Crystal record: Hg4SeTe2S (Pm)

Hg4SeTe2S was built from Hg4SeTe3 (Pmm2; itself made from Cd4SeTe3 by substitution) by replacing 33.3% of the Te by S in an ordered pattern.

We optimised the atoms and lattice with plane-wave PBEsol in VASP, keeping the symmetry. For comparison we relaxed it with the machine-learned potential PET-OMat-S.

Computing times, on virtual CPUs of a shared server
Method | k-points | One run
PBEsol (VASP) | 6×3×4 | not given
r2SCAN (GPAW) | 6×3×4 | 4.2 min on 6 CPUs
PET-OMat-S | n/a | under 1 s on 1 CPU
One run is the wall time to compute the 8-atom cell from scratch, at fixed geometry with those k-points, plus any analysis of its bands, orbitals and charges, which differs between methods.

The formation energy's elemental references include the S8 molecule.

The crystal is monoclinic (Pm). Its primitive cell in extended XYZ format, in Å:
8
Lattice="4.4292 0 0 0 8.8768 0.0061 0 0.0043 6.2459" pbc="T T T"
Se 2.215 8.744 4.68
S 0 6.746 1.56
Te 2.215 4.527 4.686
Te 0 2.181 1.561
Hg 0 8.772 6.183
Hg 2.215 6.705 2.912
Hg 0 4.615 0.153
Hg 2.215 2.112 3.279

Formation energy (eV/atom): PBEsol gives −0.152, PET-OMat-S gives −0.147
Volume per atom (Å³): PBEsol gives 30.70, PET-OMat-S gives 32.69
Bulk modulus (GPa): PBEsol gives 47, PET-OMat-S gives 37

It has no band gap in PBEsol.

At 0 K, PBEsol finds no imaginary vibration at the zone centre. Its PBEsol energy of mixing from Hg4SeTe3 and Hg4SeS3 in the Pmm2 structure is +9 meV/atom.